Relaxed structures: MgNbIrNi

In MgNbIrNi, every Ir atom was replaced by Cu, Zn or Ru. Each began in the structure of MgNbIrNi, and the atoms and the lattice relaxed within its symmetry.

MgNbIrNi (F-43m), relaxed in LDA (VASP):
{"group": "F-43m", "cell": {"a": 6.132}, "sites": [["Ir", "4d", 0.25, 0.25, 0.75], ["Mg", "4a", 0, 0, 0], ["Nb", "4b", 0, 0, 0.5], ["Ni", "4c", 0.25, 0.25, 0.25]]}

MgNbIrNi (F-43m), relaxed in rMS-RPBEl (VASP):
{"group": "F-43m", "cell": {"a": 6.194}, "sites": [["Ir", "4d", 0.25, 0.25, 0.75], ["Mg", "4a", 0, 0, 0], ["Nb", "4b", 0, 0, 0.5], ["Ni", "4c", 0.25, 0.25, 0.25]]}

MgNbIrNi (F-43m), relaxed in LAK (VASP):
{"group": "F-43m", "cell": {"a": 6.244}, "sites": [["Ir", "4d", 0.25, 0.25, 0.75], ["Mg", "4a", 0, 0, 0], ["Nb", "4b", 0, 0, 0.5], ["Ni", "4c", 0.25, 0.25, 0.25]]}

MgNbCuNi (F-43m), relaxed in PBEsol (our DFT code):
{"group": "F-43m", "cell": {"a": 6.084}, "sites": [["Cu", "4d", 0.25, 0.25, 0.75], ["Mg", "4a", 0, 0, 0], ["Nb", "4b", 0, 0, 0.5], ["Ni", "4c", 0.25, 0.25, 0.25]]}

MgNbCuNi (F-43m), relaxed in LDA (VASP):
{"group": "F-43m", "cell": {"a": 6.037}, "sites": [["Cu", "4d", 0.25, 0.25, 0.75], ["Mg", "4a", 0, 0, 0], ["Nb", "4b", 0, 0, 0.5], ["Ni", "4c", 0.25, 0.25, 0.25]]}

MgNbCuNi (F-43m), relaxed in rMS-RPBEl (VASP):
{"group": "F-43m", "cell": {"a": 6.13}, "sites": [["Cu", "4d", 0.25, 0.25, 0.75], ["Mg", "4a", 0, 0, 0], ["Nb", "4b", 0, 0, 0.5], ["Ni", "4c", 0.25, 0.25, 0.25]]}

MgNbCuNi (F-43m), relaxed in LAK (VASP):
{"group": "F-43m", "cell": {"a": 6.194}, "sites": [["Cu", "4d", 0.25, 0.25, 0.75], ["Mg", "4a", 0, 0, 0], ["Nb", "4b", 0, 0, 0.5], ["Ni", "4c", 0.25, 0.25, 0.25]]}

MgNbZnNi (F-43m), relaxed in PBEsol (our DFT code):
{"group": "F-43m", "cell": {"a": 6.166}, "sites": [["Mg", "4a", 0, 0, 0], ["Nb", "4b", 0, 0, 0.5], ["Ni", "4c", 0.25, 0.25, 0.25], ["Zn", "4d", 0.25, 0.25, 0.75]]}

MgNbZnNi (F-43m), relaxed in LDA (VASP):
{"group": "F-43m", "cell": {"a": 6.117}, "sites": [["Mg", "4a", 0, 0, 0], ["Nb", "4b", 0, 0, 0.5], ["Ni", "4c", 0.25, 0.25, 0.25], ["Zn", "4d", 0.25, 0.25, 0.75]]}

MgNbZnNi (F-43m), relaxed in rMS-RPBEl (VASP):
{"group": "F-43m", "cell": {"a": 6.217}, "sites": [["Mg", "4a", 0, 0, 0], ["Nb", "4b", 0, 0, 0.5], ["Ni", "4c", 0.25, 0.25, 0.25], ["Zn", "4d", 0.25, 0.25, 0.75]]}

MgNbZnNi (F-43m), relaxed in LAK (VASP):
{"group": "F-43m", "cell": {"a": 6.28}, "sites": [["Mg", "4a", 0, 0, 0], ["Nb", "4b", 0, 0, 0.5], ["Ni", "4c", 0.25, 0.25, 0.25], ["Zn", "4d", 0.25, 0.25, 0.75]]}

MgNbRuNi (F-43m), relaxed in LDA (VASP):
{"group": "F-43m", "cell": {"a": 6.094}, "sites": [["Mg", "4a", 0, 0, 0], ["Nb", "4b", 0, 0, 0.5], ["Ni", "4c", 0.25, 0.25, 0.25], ["Ru", "4d", 0.25, 0.25, 0.75]]}

MgNbRuNi (F-43m), relaxed in rMS-RPBEl (VASP):
{"group": "F-43m", "cell": {"a": 6.171}, "sites": [["Mg", "4a", 0, 0, 0], ["Nb", "4b", 0, 0, 0.5], ["Ni", "4c", 0.25, 0.25, 0.25], ["Ru", "4d", 0.25, 0.25, 0.75]]}

MgNbRuNi (F-43m), relaxed in LAK (VASP):
{"group": "F-43m", "cell": {"a": 6.233}, "sites": [["Mg", "4a", 0, 0, 0], ["Nb", "4b", 0, 0, 0.5], ["Ni", "4c", 0.25, 0.25, 0.25], ["Ru", "4d", 0.25, 0.25, 0.75]]}

MgNbCuNi (F-43m), held on the lattice of MgNbIrNi, spin-polarized, relaxed in r2SCAN (our DFT code):
{"group": "F-43m", "cell": {"a": 6.189}, "sites": [["Cu", "4d", 0.25, 0.25, 0.75], ["Mg", "4a", 0, 0, 0], ["Nb", "4b", 0, 0, 0.5], ["Ni", "4c", 0.25, 0.25, 0.25]]}

MgNbCuNi (F-43m), held on the lattice of MgNbIrNi, spin-polarized, relaxed in PBEsol (our DFT code):
{"group": "F-43m", "cell": {"a": 6.161}, "sites": [["Cu", "4d", 0.25, 0.25, 0.75], ["Mg", "4a", 0, 0, 0], ["Nb", "4b", 0, 0, 0.5], ["Ni", "4c", 0.25, 0.25, 0.25]]}

MgNbCuNi (F-43m), held on the lattice of MgNbIrNi, spin-polarized, relaxed in LDA (VASP):
{"group": "F-43m", "cell": {"a": 6.132}, "sites": [["Cu", "4d", 0.25, 0.25, 0.75], ["Mg", "4a", 0, 0, 0], ["Nb", "4b", 0, 0, 0.5], ["Ni", "4c", 0.25, 0.25, 0.25]]}

MgNbCuNi (F-43m), held on the lattice of MgNbIrNi, spin-polarized, relaxed in rMS-RPBEl (VASP):
{"group": "F-43m", "cell": {"a": 6.194}, "sites": [["Cu", "4d", 0.25, 0.25, 0.75], ["Mg", "4a", 0, 0, 0], ["Nb", "4b", 0, 0, 0.5], ["Ni", "4c", 0.25, 0.25, 0.25]]}

MgNbCuNi (F-43m), held on the lattice of MgNbIrNi, spin-polarized, relaxed in LAK (VASP):
{"group": "F-43m", "cell": {"a": 6.244}, "sites": [["Cu", "4d", 0.25, 0.25, 0.75], ["Mg", "4a", 0, 0, 0], ["Nb", "4b", 0, 0, 0.5], ["Ni", "4c", 0.25, 0.25, 0.25]]}
